Relaxed structures: K3Ta2NbO9

One point defect at a time was put into K3Ta2NbO9: O vacancy (site 2 of 4); F interstitial. The perfect cell has 30 atoms. Its lattice was held, and the atoms relaxed.

A neutral O vacancy (site 2 of 4) in K3Ta2NbO9 (Cmmm), 30-atom cell, spin-polarized, relaxed in r2SCAN:
{"group": "C2/m", "cell": {"a": 11.292, "b": 7.984, "c": 8.927, "beta": 108.44}, "sites": [["K", "4i", 0.0838, 0.5, 0.3358], ["K", "4i", 0.0845, 0, 0.3372], ["K", "4i", 0.2484, 0.5, 0.9999], ["Nb", "4g", 0, 0.2571, 0], ["O", "2b", 0, 0.5, 0], ["O", "4f", 0.25, 0.25, 0.5], ["O", "4h", 0, 0.2468, 0.5], ["O", "4i", 0.1628, 0.5, 0.6679], ["O", "4i", 0.1715, 0, 0.6697], ["O", "8j", 0.0826, 0.2414, 0.835], ["O", "8j", 0.1653, 0.2412, 0.1651], ["Ta", "8j", 0.1666, 0.2498, 0.6663]]}

A neutral O vacancy (site 2 of 4) in K3Ta2NbO9 (Cmmm), 30-atom cell, spin-polarized, relaxed in PBEsol:
{"group": "C2/m", "cell": {"a": 11.274, "b": 7.971, "c": 8.912, "beta": 108.44}, "sites": [["K", "4i", 0.0839, 0.5, 0.3362], ["K", "4i", 0.0845, 0, 0.3372], ["K", "4i", 0.2488, 0.5, 0.9998], ["Nb", "4g", 0, 0.2575, 0], ["O", "2b", 0, 0.5, 0], ["O", "4f", 0.25, 0.25, 0.5], ["O", "4h", 0, 0.2466, 0.5], ["O", "4i", 0.1629, 0.5, 0.6683], ["O", "4i", 0.1719, 0, 0.6704], ["O", "8j", 0.0826, 0.2414, 0.8354], ["O", "8j", 0.1649, 0.2408, 0.1646], ["Ta", "8j", 0.1666, 0.2498, 0.6665]]}

A neutral O vacancy (site 2 of 4) in K3Ta2NbO9 (Cmmm), 30-atom cell, spin-polarized, relaxed in r2SCAN+rVV10:
{"group": "C2/m", "cell": {"a": 11.267, "b": 7.966, "c": 8.907, "beta": 108.44}, "sites": [["K", "4i", 0.0838, 0.5, 0.3356], ["K", "4i", 0.0846, 0, 0.3375], ["K", "4i", 0.2481, 0.5, 0.9999], ["Nb", "4g", 0, 0.2566, 0], ["O", "2b", 0, 0.5, 0], ["O", "4f", 0.25, 0.25, 0.5], ["O", "4h", 0, 0.2465, 0.5], ["O", "4i", 0.1625, 0.5, 0.6678], ["O", "4i", 0.1719, 0, 0.6699], ["O", "8j", 0.0826, 0.241, 0.835], ["O", "8j", 0.1653, 0.2407, 0.1651], ["Ta", "8j", 0.1666, 0.2498, 0.6664]]}

A neutral F interstitial in K3Ta2NbO9 (Cmmm), 30-atom cell, spin-polarized, relaxed in r2SCAN:
31
Lattice="5.6462 0 -3.9921 5.6462 0 3.9921 2.8231 -8.4692 0" pbc="T T T"
O 5.775 -5.486 -2.059
K 5.703 -2.781 -2.015
O 8.485 -2.778 -1.988
K 8.424 -5.481 -1.924
O 5.501 -0.149 -1.908
O 4.397 -6.892 -0.825
Nb 8.534 -8.438 -0.097
O 7.064 -7.012 0.033
O 9.926 -7.015 -0.025
O 12.805 -6.977 -0.007
Ta 5.718 -5.593 0.037
Ta 11.368 -5.59 0.011
O 4.234 -4.228 0.021
O 7.064 -4.175 -0.034
O 9.899 -4.189 -0.018
O 1.426 -4.13 -0.031
Ta 2.909 -2.789 -0.01
Ta 8.546 -2.768 -0.018
O 7.12 -1.363 0.013
O 9.958 -1.37 -0.025
O 1.485 -1.284 0.015
O 4.266 -1.421 0.06
F 4.123 -7.167 1.086
K 8.446 -5.511 1.908
K 8.586 -0.034 1.893
O 5.747 -5.515 1.986
K 5.711 -2.776 1.981
O 8.519 -2.768 1.989
O 5.62 -0.052 2.007
K 2.991 -0.054 2.052
Nb 8.559 -8.431 3.872

A neutral F interstitial in K3Ta2NbO9 (Cmmm), 30-atom cell, spin-polarized, relaxed in PBEsol:
31
Lattice="5.6368 0 -3.9856 5.6368 0 3.9856 2.8184 -8.4551 0" pbc="T T T"
O 5.759 -5.487 -2.046
K 5.688 -2.773 -2.012
O 8.474 -2.771 -1.987
K 8.395 -5.464 -1.921
O 5.496 -0.147 -1.918
O 4.39 -6.883 -0.826
Nb 8.505 -8.424 -0.092
O 7.059 -7.007 0.037
O 9.916 -7.007 -0.03
O 12.793 -6.967 -0.006
Ta 5.691 -5.589 0.024
Ta 11.33 -5.586 -0.011
O 4.227 -4.225 0.03
O 7.051 -4.171 -0.043
O 9.883 -4.189 -0.017
O 1.421 -4.126 -0.015
Ta 2.891 -2.781 -0.006
Ta 8.528 -2.753 -0.015
O 7.109 -1.36 0.013
O 9.947 -1.367 -0.029
O 1.492 -1.28 0.015
O 4.267 -1.418 0.054
F 4.119 -7.151 1.11
K 8.431 -5.503 1.902
K 8.574 -0.031 1.885
O 5.746 -5.508 1.99
K 5.7 -2.767 1.978
O 8.503 -2.77 1.988
O 5.618 -0.05 1.996
K 2.998 -0.061 2.052
Nb 8.561 -8.39 3.869
